Computed properties of Ba3Sr3Pb2O2 (P-4m2)

The starting structure is that of Ba3PbO (Pm-3m), with half of the Ba replaced by Sr in one ordered arrangement.

Method
PBE: plane-wave DFT (VASP), gave the structure
SevenNet-l3i5: machine-learned potential, relaxed for itself

Computing times, on virtual CPUs of a shared server
Method | k-points | One run
PBE (VASP) | 5×5×2 | 4.3 min on 1 CPU
r2SCAN (VASP) | 5×5×2 | 5.5 min on 2 CPUs
r2SCANh (VASP) | 3×3×1 | 5.7 min on 2 CPUs
SevenNet-l3i5 | n/a | under 1 s on 1 CPU
One run is the wall time to compute the 10-atom cell from scratch, at fixed geometry with those k-points, plus any analysis of its bands, orbitals and charges, which differs between methods.

Structure
The crystal is tetragonal (P-4m2). Its primitive cell in fractional coordinates:
a, b, c = 5.401, 5.401, 10.746 Å; α, β, γ = 90°, 90°, 90°
O 0.5 0.5 0.2625
O 0.5 0.5 0.7375
Sr 0 0.5 0.2581
Sr 0.5 0 0.7419
Sr 0.5 0.5 0.5
Ba 0.5 0 0.2533
Ba 0.5 0.5 0
Ba 0 0.5 0.7467
Pb 0 0 0
Pb 0 0 0.5

Properties
Property | PBE | SevenNet-l3i5
Formation energy (eV/atom) | −1.386 | −1.405
Bulk modulus (GPa) | 37 | 35

Stability
At 0 K, PBE finds no imaginary vibration at the zone centre.